Relaxed structures: BeZn3S3Se

One point defect at a time was put into BeZn3S3Se: Zn-on-Be antisite; S vacancy (next to 3 Be and 1 Zn); Se vacancy. The perfect cell has 32 atoms. Its lattice was held, and the atoms relaxed.

BeZn3S3Se (R3m), relaxed in PBEsol (GPAW):
{"group": "R3m", "cell": {"a": 3.749, "c": 36.906}, "sites": [["Be", "3a", 0, 0, 0.7503], ["S", "3a", 0, 0, 0.1846], ["S", "3a", 0, 0, 0.4331], ["S", "3a", 0, 0, 0.6938], ["Se", "3a", 0, 0, 0.9399], ["Zn", "3a", 0, 0, 0.0055], ["Zn", "3a", 0, 0, 0.2468], ["Zn", "3a", 0, 0, 0.496]]}

A neutral Zn-on-Be antisite in BeZn3S3Se (R3m), 32-atom cell, relaxed in PBEsol (GPAW):
{"group": "R3m", "cell": {"a": 7.499, "c": 36.906}, "sites": [["Be", "9b", 0.1678, 0.3355, 0.0829], ["S", "3a", 0, 0, 0.0669], ["S", "3a", 0, 0, 0.3144], ["S", "3a", 0, 0, 0.8106], ["S", "9b", 0.0002, 0.5001, 0.8062], ["S", "9b", 0.0182, 0.5091, 0.0657], ["S", "9b", 0.1667, 0.3334, 0.6489], ["Se", "3a", 0, 0, 0.56], ["Se", "9b", 0.1668, 0.3336, 0.894], ["Zn", "3a", 0, 0, 0.0042], ["Zn", "3a", 0, 0, 0.2529], ["Zn", "3a", 0, 0, 0.4944], ["Zn", "3a", 0, 0, 0.7486], ["Zn", "9b", 0.0007, 0.5004, 0.2534], ["Zn", "9b", 0.0026, 0.5013, 0.0031], ["Zn", "9b", 0.1685, 0.337, 0.8286]]}

A neutral S vacancy (next to 3 Be and 1 Zn) in BeZn3S3Se (R3m), 32-atom cell, relaxed in PBEsol (GPAW):
{"group": "R3m", "cell": {"a": 7.499, "c": 36.906}, "sites": [["Be", "3a", 0, 0, 0.7492], ["Be", "9b", 0.1846, 0.3692, 0.0819], ["S", "3a", 0, 0, 0.314], ["S", "3a", 0, 0, 0.8051], ["S", "9b", 0.0008, 0.5004, 0.8042], ["S", "9b", 0.0018, 0.5009, 0.0648], ["S", "9b", 0.176, 0.3521, 0.6508], ["Se", "3a", 0, 0, 0.5616], ["Se", "9b", 0.0021, 0.501, 0.5592], ["Zn", "3a", 0, 0, 0.0257], ["Zn", "3a", 0, 0, 0.2519], ["Zn", "3a", 0, 0, 0.4955], ["Zn", "9b", 0.0004, 0.5002, 0.4938], ["Zn", "9b", 0.169, 0.3381, 0.5884], ["Zn", "9b", 0.1697, 0.3395, 0.3337]]}

A neutral Se vacancy in BeZn3S3Se (R3m), 32-atom cell, relaxed in PBEsol (GPAW):
{"group": "R3m", "cell": {"a": 7.499, "c": 36.906}, "sites": [["Be", "3a", 0, 0, 0.7505], ["Be", "9b", 0.0039, 0.5019, 0.7496], ["S", "3a", 0, 0, 0.0651], ["S", "3a", 0, 0, 0.3154], ["S", "3a", 0, 0, 0.8073], ["S", "9b", 0.0003, 0.5002, 0.0675], ["S", "9b", 0.0058, 0.5029, 0.3143], ["S", "9b", 0.0086, 0.5043, 0.8072], ["Se", "9b", 0.0122, 0.5061, 0.5632], ["Zn", "3a", 0, 0, 0.0001], ["Zn", "3a", 0, 0, 0.2518], ["Zn", "3a", 0, 0, 0.4831], ["Zn", "9b", 0.0001, 0.5001, 0.0042], ["Zn", "9b", 0.0051, 0.5026, 0.4982], ["Zn", "9b", 0.077, 0.5385, 0.2513]]}
